Relaxed structures: LiF

In LiF, a fraction x of the Li atoms was replaced by Na. Every composition used one cell of 8 atoms with 4 of these sites, and the atoms and the lattice relaxed.

LiF (Fm-3m), relaxed in r2SCAN+D4:
{"group": "Fm-3m", "cell": {"a": 3.98}, "sites": [["F", "4b", 0, 0, 0.5], ["Li", "4a", 0, 0, 0]]}

NaLi3F4 (Pm-3m), relaxed in r2SCAN+D4:
{"group": "Pm-3m", "cell": {"a": 4.195}, "sites": [["F", "1b", 0.5, 0.5, 0.5], ["F", "3d", 0, 0, 0.5], ["Li", "3c", 0, 0.5, 0.5], ["Na", "1a", 0, 0, 0]]}

Na3LiF4 (Pm-3m), unstable to distortion according to a learned potential, relaxed in r2SCAN+D4:
{"group": "Pm-3m", "cell": {"a": 4.48}, "sites": [["F", "1b", 0.5, 0.5, 0.5], ["F", "3d", 0, 0, 0.5], ["Li", "1a", 0, 0, 0], ["Na", "3c", 0, 0.5, 0.5]]}

NaF (Fm-3m), relaxed in r2SCAN+D4:
{"group": "Fm-3m", "cell": {"a": 4.586}, "sites": [["F", "4b", 0, 0, 0.5], ["Na", "4a", 0, 0, 0]]}
